Relaxed structures: Na2LaSbTe3S

In Na2LaSbTe3S, every Na atom was replaced by Li, K, Rb or Ag. Each began in the structure of Na2LaSbTe3S, and the atoms and the lattice relaxed within its symmetry.

Na2LaSbTe3S (Pm), relaxed in rVV10 (our DFT code):
{"group": "Pm", "cell": {"a": 7.815, "b": 4.414, "c": 7.841, "beta": 110.41}, "sites": [["La", "1b", 0.0251, 0.5, 0.5375], ["Na", "1a", 0.0314, 0, 0.9806], ["Na", "1b", 0.4667, 0.5, 0.9748], ["S", "1a", 0.2308, 0, 0.7351], ["Sb", "1a", 0.5148, 0, 0.4918], ["Te", "1a", 0.7396, 0, 0.2621], ["Te", "1b", 0.2519, 0.5, 0.2585], ["Te", "1b", 0.7398, 0.5, 0.7595]]}

Na2LaSbTe3S (Pm), relaxed in r2SCAN+D3(BJ)+SOC (our DFT code):
{"group": "Pm", "cell": {"a": 7.731, "b": 4.356, "c": 7.759, "beta": 110.42}, "sites": [["La", "1b", 0.026, 0.5, 0.5375], ["Na", "1a", 0.0287, 0, 0.982], ["Na", "1b", 0.4674, 0.5, 0.9748], ["S", "1a", 0.2313, 0, 0.7369], ["Sb", "1a", 0.5154, 0, 0.4907], ["Te", "1a", 0.7378, 0, 0.2632], ["Te", "1b", 0.255, 0.5, 0.2596], ["Te", "1b", 0.7384, 0.5, 0.7553]]}

Li2LaSbTe3S (Pm), relaxed in PBEsol (VASP):
{"group": "Pm", "cell": {"a": 7.344, "b": 4.243, "c": 7.512, "beta": 112.12}, "sites": [["La", "1b", 0.5383, 0.5, 0.0188], ["Li", "1a", 0.9639, 0, 0.0547], ["Li", "1b", 0.9775, 0.5, 0.4625], ["S", "1a", 0.7531, 0, 0.2439], ["Sb", "1a", 0.4973, 0, 0.5117], ["Te", "1a", 0.244, 0, 0.7219], ["Te", "1b", 0.2389, 0.5, 0.2375], ["Te", "1b", 0.787, 0.5, 0.749]]}

Li2LaSbTe3S (Pm), relaxed in rVV10 (our DFT code):
{"group": "Pm", "cell": {"a": 7.529, "b": 4.321, "c": 7.669, "beta": 112.22}, "sites": [["La", "1b", 0.5387, 0.5, 0.0196], ["Li", "1a", 0.9672, 0, 0.0632], ["Li", "1b", 0.9749, 0.5, 0.4613], ["S", "1a", 0.757, 0, 0.2399], ["Sb", "1a", 0.4948, 0, 0.5135], ["Te", "1a", 0.2445, 0, 0.7218], ["Te", "1b", 0.2371, 0.5, 0.2322], ["Te", "1b", 0.7857, 0.5, 0.7485]]}

Li2LaSbTe3S (Pm), relaxed in r2SCAN+D3(BJ)+SOC (our DFT code):
{"group": "Pm", "cell": {"a": 7.446, "b": 4.264, "c": 7.583, "beta": 112.2}, "sites": [["La", "1b", 0.5387, 0.5, 0.0208], ["Li", "1a", 0.9673, 0, 0.0587], ["Li", "1b", 0.9759, 0.5, 0.4616], ["S", "1a", 0.7582, 0, 0.2409], ["Sb", "1a", 0.4937, 0, 0.5138], ["Te", "1a", 0.2462, 0, 0.7208], ["Te", "1b", 0.2387, 0.5, 0.2364], ["Te", "1b", 0.7813, 0.5, 0.747]]}

Li2LaSbTe3S (Pm), relaxed in HSE06 (our DFT code):
{"group": "Pm", "cell": {"a": 7.494, "b": 4.277, "c": 7.653, "beta": 112.47}, "sites": [["La", "1b", 0.5374, 0.5, 0.0192], ["Li", "1a", 0.9681, 0, 0.0662], ["Li", "1b", 0.9781, 0.5, 0.4625], ["S", "1a", 0.7539, 0, 0.2373], ["Sb", "1a", 0.4947, 0, 0.514], ["Te", "1a", 0.2488, 0, 0.7164], ["Te", "1b", 0.2428, 0.5, 0.2384], ["Te", "1b", 0.7761, 0.5, 0.746]]}

K2LaSbTe3S (Pm), relaxed in PBEsol (VASP):
{"group": "Pm", "cell": {"a": 7.792, "b": 4.406, "c": 8.381, "beta": 108.36}, "sites": [["K", "1a", 0.0074, 0, 0.9936], ["K", "1b", 0.4777, 0.5, 0.9798], ["La", "1b", 0.0294, 0.5, 0.5329], ["S", "1a", 0.2264, 0, 0.7053], ["Sb", "1a", 0.5084, 0, 0.4928], ["Te", "1a", 0.7529, 0, 0.2924], ["Te", "1b", 0.2683, 0.5, 0.284], ["Te", "1b", 0.7295, 0.5, 0.7193]]}

K2LaSbTe3S (Pm), relaxed in rVV10 (our DFT code):
{"group": "Pm", "cell": {"a": 7.955, "b": 4.478, "c": 8.444, "beta": 108.62}, "sites": [["K", "1a", 0.0081, 0, 0.9932], ["K", "1b", 0.4741, 0.5, 0.9777], ["La", "1b", 0.0319, 0.5, 0.5369], ["S", "1a", 0.2198, 0, 0.7169], ["Sb", "1a", 0.515, 0, 0.4866], ["Te", "1a", 0.7553, 0, 0.285], ["Te", "1b", 0.2644, 0.5, 0.2798], ["Te", "1b", 0.7314, 0.5, 0.7239]]}

K2LaSbTe3S (Pm), relaxed in r2SCAN+D3(BJ)+SOC (our DFT code):
{"group": "Pm", "cell": {"a": 7.897, "b": 4.427, "c": 8.397, "beta": 108.59}, "sites": [["K", "1a", 0.0072, 0, 0.9943], ["K", "1b", 0.4735, 0.5, 0.9766], ["La", "1b", 0.0321, 0.5, 0.5366], ["S", "1a", 0.2175, 0, 0.7172], ["Sb", "1a", 0.5175, 0, 0.4858], ["Te", "1a", 0.7533, 0, 0.2866], ["Te", "1b", 0.2685, 0.5, 0.2827], ["Te", "1b", 0.7304, 0.5, 0.7202]]}

K2LaSbTe3S (Pm), relaxed in HSE06 (our DFT code):
{"group": "Pm", "cell": {"a": 7.958, "b": 4.438, "c": 8.512, "beta": 108.56}, "sites": [["K", "1a", 0.0086, 0, 0.9929], ["K", "1b", 0.4746, 0.5, 0.9761], ["La", "1b", 0.0321, 0.5, 0.537], ["S", "1a", 0.2128, 0, 0.7141], ["Sb", "1a", 0.5185, 0, 0.4856], ["Te", "1a", 0.7521, 0, 0.2918], ["Te", "1b", 0.2721, 0.5, 0.2876], ["Te", "1b", 0.729, 0.5, 0.7148]]}

Rb2LaSbTe3S (Pm), relaxed in PBEsol (VASP):
{"group": "Pm", "cell": {"a": 7.861, "b": 4.431, "c": 8.659, "beta": 107.83}, "sites": [["La", "1b", 0.0302, 0.5, 0.5318], ["Rb", "1a", 0.0042, 0, 0.9963], ["Rb", "1b", 0.4775, 0.5, 0.9795], ["S", "1a", 0.2213, 0, 0.6972], ["Sb", "1a", 0.5098, 0, 0.4922], ["Te", "1a", 0.7561, 0, 0.3007], ["Te", "1b", 0.273, 0.5, 0.2935], ["Te", "1b", 0.7278, 0.5, 0.7088]]}

Rb2LaSbTe3S (Pm), relaxed in rVV10 (our DFT code):
{"group": "Pm", "cell": {"a": 8.033, "b": 4.503, "c": 8.741, "beta": 108.03}, "sites": [["La", "1b", 0.0327, 0.5, 0.5357], ["Rb", "1a", 0.0042, 0, 0.996], ["Rb", "1b", 0.4747, 0.5, 0.9776], ["S", "1a", 0.2138, 0, 0.7083], ["Sb", "1a", 0.5166, 0, 0.486], ["Te", "1a", 0.7592, 0, 0.294], ["Te", "1b", 0.2694, 0.5, 0.2902], ["Te", "1b", 0.7294, 0.5, 0.7122]]}

Rb2LaSbTe3S (Pm), relaxed in r2SCAN+D3(BJ)+SOC (our DFT code):
{"group": "Pm", "cell": {"a": 7.984, "b": 4.451, "c": 8.707, "beta": 107.96}, "sites": [["La", "1b", 0.0325, 0.5, 0.5353], ["Rb", "1a", 0.0039, 0, 0.9971], ["Rb", "1b", 0.4735, 0.5, 0.9761], ["S", "1a", 0.2103, 0, 0.7082], ["Sb", "1a", 0.5197, 0, 0.4853], ["Te", "1a", 0.7571, 0, 0.2957], ["Te", "1b", 0.2741, 0.5, 0.2936], ["Te", "1b", 0.7287, 0.5, 0.7087]]}

Rb2LaSbTe3S (Pm), relaxed in HSE06 (our DFT code):
{"group": "Pm", "cell": {"a": 8.057, "b": 4.463, "c": 8.786, "beta": 108.01}, "sites": [["La", "1b", 0.0326, 0.5, 0.5358], ["Rb", "1a", 0.0044, 0, 0.9965], ["Rb", "1b", 0.4743, 0.5, 0.9752], ["S", "1a", 0.2051, 0, 0.7066], ["Sb", "1a", 0.5216, 0, 0.4849], ["Te", "1a", 0.7559, 0, 0.2992], ["Te", "1b", 0.2779, 0.5, 0.2975], ["Te", "1b", 0.7281, 0.5, 0.7043]]}

Ag2LaSbTe3S (Pm), unstable to distortion according to a learned potential, relaxed in PBEsol (VASP):
{"group": "Pm", "cell": {"a": 7.293, "b": 4.274, "c": 7.57, "beta": 113.73}, "sites": [["Ag", "1a", 0.9384, 0, 0.0242], ["Ag", "1b", 0.9707, 0.5, 0.4761], ["La", "1b", 0.5616, 0.5, 0.0305], ["S", "1a", 0.767, 0, 0.2629], ["Sb", "1a", 0.4864, 0, 0.5025], ["Te", "1a", 0.2536, 0, 0.726], ["Te", "1b", 0.2322, 0.5, 0.228], ["Te", "1b", 0.7902, 0.5, 0.7497]]}

Ag2LaSbTe3S (Pm), unstable to distortion according to a learned potential, relaxed in rVV10 (our DFT code):
{"group": "Pm", "cell": {"a": 7.485, "b": 4.394, "c": 7.713, "beta": 112.87}, "sites": [["Ag", "1a", 0.9461, 0, 0.0197], ["Ag", "1b", 0.983, 0.5, 0.4818], ["La", "1b", 0.559, 0.5, 0.0325], ["S", "1a", 0.7583, 0, 0.2543], ["Sb", "1a", 0.483, 0, 0.5038], ["Te", "1a", 0.2557, 0, 0.7333], ["Te", "1b", 0.2322, 0.5, 0.2307], ["Te", "1b", 0.7825, 0.5, 0.7439]]}

Ag2LaSbTe3S (Pm), unstable to distortion according to a learned potential, relaxed in r2SCAN+D3(BJ)+SOC (our DFT code):
{"group": "Pm", "cell": {"a": 7.412, "b": 4.301, "c": 7.656, "beta": 113.6}, "sites": [["Ag", "1a", 0.9469, 0, 0.0267], ["Ag", "1b", 0.967, 0.5, 0.4765], ["La", "1b", 0.5575, 0.5, 0.0286], ["S", "1a", 0.7634, 0, 0.2566], ["Sb", "1a", 0.4855, 0, 0.5058], ["Te", "1a", 0.2551, 0, 0.7242], ["Te", "1b", 0.2392, 0.5, 0.2319], ["Te", "1b", 0.7853, 0.5, 0.7496]]}

Ag2LaSbTe3S (Pm), unstable to distortion according to a learned potential, relaxed in HSE06 (our DFT code):
{"group": "Pm", "cell": {"a": 7.719, "b": 4.295, "c": 7.788, "beta": 115.89}, "sites": [["Ag", "1a", 0.9426, 0, 0.0422], ["Ag", "1b", 0.9645, 0.5, 0.5087], ["La", "1b", 0.5591, 0.5, 0.0234], ["S", "1a", 0.7602, 0, 0.2552], ["Sb", "1a", 0.4829, 0, 0.496], ["Te", "1a", 0.2618, 0, 0.7038], ["Te", "1b", 0.2536, 0.5, 0.2174], ["Te", "1b", 0.7754, 0.5, 0.7533]]}

Ag2LaSbTe3S (Pm), held on the lattice of Na2LaSbTe3S, relaxed in r2SCAN (our DFT code):
{"group": "Pm", "cell": {"a": 7.8, "b": 4.384, "c": 7.878, "beta": 110.54}, "sites": [["Ag", "1a", 0.9883, 0, 0.8929], ["Ag", "1b", 0.4487, 0.5, 0.9294], ["La", "1b", 0.0309, 0.5, 0.5697], ["S", "1a", 0.2491, 0, 0.7705], ["Sb", "1a", 0.5123, 0, 0.4819], ["Te", "1a", 0.7525, 0, 0.2871], ["Te", "1b", 0.2675, 0.5, 0.2704], ["Te", "1b", 0.7507, 0.5, 0.798]]}

Ag2LaSbTe3S (Pm), held on the lattice of Na2LaSbTe3S, relaxed in PBEsol (VASP):
{"group": "Pm", "cell": {"a": 7.673, "b": 4.343, "c": 7.744, "beta": 110.11}, "sites": [["Ag", "1a", 0.9813, 0, 0.8811], ["Ag", "1b", 0.4342, 0.5, 0.9407], ["La", "1b", 0.0346, 0.5, 0.5715], ["S", "1a", 0.2532, 0, 0.7737], ["Sb", "1a", 0.5162, 0, 0.4841], ["Te", "1a", 0.763, 0, 0.2868], ["Te", "1b", 0.2729, 0.5, 0.2592], ["Te", "1b", 0.7445, 0.5, 0.8028]]}

Ag2LaSbTe3S (Pm), held on the lattice of Na2LaSbTe3S, relaxed in rVV10 (our DFT code):
{"group": "Pm", "cell": {"a": 7.814, "b": 4.414, "c": 7.841, "beta": 110.41}, "sites": [["Ag", "1a", 0.9974, 0, 0.9132], ["Ag", "1b", 0.4639, 0.5, 0.9655], ["La", "1b", 0.0323, 0.5, 0.5665], ["S", "1a", 0.2475, 0, 0.7611], ["Sb", "1a", 0.5077, 0, 0.477], ["Te", "1a", 0.7507, 0, 0.2739], ["Te", "1b", 0.2551, 0.5, 0.249], ["Te", "1b", 0.7453, 0.5, 0.7938]]}

Ag2LaSbTe3S (Pm), held on the lattice of Na2LaSbTe3S, relaxed in r2SCAN+D3(BJ)+SOC (our DFT code):
{"group": "Pm", "cell": {"a": 7.73, "b": 4.356, "c": 7.76, "beta": 110.41}, "sites": [["Ag", "1a", 0.9925, 0, 0.9032], ["Ag", "1b", 0.4515, 0.5, 0.9485], ["La", "1b", 0.0319, 0.5, 0.5678], ["S", "1a", 0.2497, 0, 0.7684], ["Sb", "1a", 0.5118, 0, 0.4797], ["Te", "1a", 0.7517, 0, 0.2785], ["Te", "1b", 0.2637, 0.5, 0.2581], ["Te", "1b", 0.7473, 0.5, 0.7959]]}

Ag2LaSbTe3S (Pm), held on the lattice of Na2LaSbTe3S, relaxed in HSE06 (our DFT code):
{"group": "Pm", "cell": {"a": 7.786, "b": 4.367, "c": 7.897, "beta": 110.55}, "sites": [["Ag", "1a", 0.9906, 0, 0.8926], ["Ag", "1b", 0.4504, 0.5, 0.9203], ["La", "1b", 0.0276, 0.5, 0.5675], ["S", "1a", 0.2478, 0, 0.7646], ["Sb", "1a", 0.5122, 0, 0.4875], ["Te", "1a", 0.7484, 0, 0.2902], ["Te", "1b", 0.2702, 0.5, 0.2814], ["Te", "1b", 0.7529, 0.5, 0.796]]}
